Hexagonal Co6SnGeSi from first principles

Co6SnGeSi was built from Pt6Ge2Si (P-6; itself made from Pt2Ge by substitution) by replacing 50% of the Ge by Sn in an ordered pattern, then replacing Pt by Co.

PBE: plane-wave DFT (VASP), gave the structure
MACE-MPA-0: machine-learned potential, relaxed for itself

Computing times, on virtual CPUs of a shared server
Method | k-points | One run
PBE (VASP) | 6×6×9 | 4.9 min on 2 CPUs
MACE-MPA-0 | n/a | under 1 s on 1 CPU
One run is the wall time to compute the 9-atom cell from scratch, at fixed geometry with those k-points, plus any analysis of its bands, orbitals and charges, which differs between methods.

The density of states is a broadened average over interpolated bands, and can be 20% or more from the value at the Fermi level itself. The spins were started parallel, and another order may lie lower.

The crystal is hexagonal (P-6). Its primitive cell in extended XYZ format, in Å:
9
Lattice="6.1197 0 0 -3.0599 5.2998 0 0 0 3.5622" pbc="T T T"
Si 3.06 1.767 0
Sn 0 3.533 0
Ge 0 0 1.781
Co 3.585 0.314 1.781
Co 1.539 2.038 1.781
Co 4.055 2.948 1.781
Co 5.26 1.248 0
Co 2.409 3.932 0
Co 1.51 0.12 0

Property | PBE | MACE-MPA-0
Formation energy (eV/atom) | −0.055 | −0.071
Spin moment per atom (μB) | 0.55 | n/a
Volume per atom (Å³) | 12.84 | 12.69
Bulk modulus (GPa) | n/a | 155
Density of states at E_F (states/eV per atom) | 1.03 | n/a

It has no band gap in PBE, and the states at the Fermi level are mainly Co d.

At 0 K, MACE-MPA-0 finds a vibration that is very soft or unstable.